Relaxed structures: SnSiO4

Biaxial strain was applied to SnSiO4 in the (001) plane. Positive strain is tensile. Indices refer to the conventional cell of the ordered crystal (Cmmm). On the tetragonal axes of the simpler crystal in which Si and Sn aren't told apart, (001) is of the type {001}. The atoms and the rest of the lattice relaxed, so that the only stress is the imposed one.

SnSiO4 (Cmmm), -1.5% biaxial strain in the (001) plane, relaxed in PBE (VASP):
{"group": "Cmmm", "cell": {"a": 6.233, "b": 6.408, "c": 3.01}, "sites": [["O", "4g", 0.2197, 0.5, 0], ["O", "4j", 0, 0.1774, 0.5], ["Si", "2a", 0, 0, 0], ["Sn", "2c", 0, 0.5, 0.5]]}

SnSiO4 (Cmmm), -0.75% biaxial strain in the (001) plane, relaxed in PBE (VASP):
{"group": "Cmmm", "cell": {"a": 6.281, "b": 6.457, "c": 2.994}, "sites": [["O", "4g", 0.2196, 0.5, 0], ["O", "4j", 0, 0.177, 0.5], ["Si", "2a", 0, 0, 0], ["Sn", "2c", 0, 0.5, 0.5]]}

SnSiO4 (Cmmm), +0.75% biaxial strain in the (001) plane, relaxed in PBE (VASP):
{"group": "Cmmm", "cell": {"a": 6.375, "b": 6.555, "c": 2.965}, "sites": [["O", "4g", 0.2192, 0.5, 0], ["O", "4j", 0, 0.1759, 0.5], ["Si", "2a", 0, 0, 0], ["Sn", "2c", 0, 0.5, 0.5]]}

SnSiO4 (Cmmm), +1.5% biaxial strain in the (001) plane, relaxed in PBE (VASP):
{"group": "Cmmm", "cell": {"a": 6.423, "b": 6.603, "c": 2.951}, "sites": [["O", "4g", 0.2189, 0.5, 0], ["O", "4j", 0, 0.1752, 0.5], ["Si", "2a", 0, 0, 0], ["Sn", "2c", 0, 0.5, 0.5]]}

SnSiO4 (Cmmm), +1.5% biaxial strain in the (001) plane, other dimensions held, relaxed in PBE (VASP):
{"group": "Cmmm", "cell": {"a": 6.423, "b": 6.603, "c": 2.979}, "sites": [["O", "4g", 0.2187, 0.5, 0], ["O", "4j", 0, 0.1753, 0.5], ["Si", "2a", 0, 0, 0], ["Sn", "2c", 0, 0.5, 0.5]]}
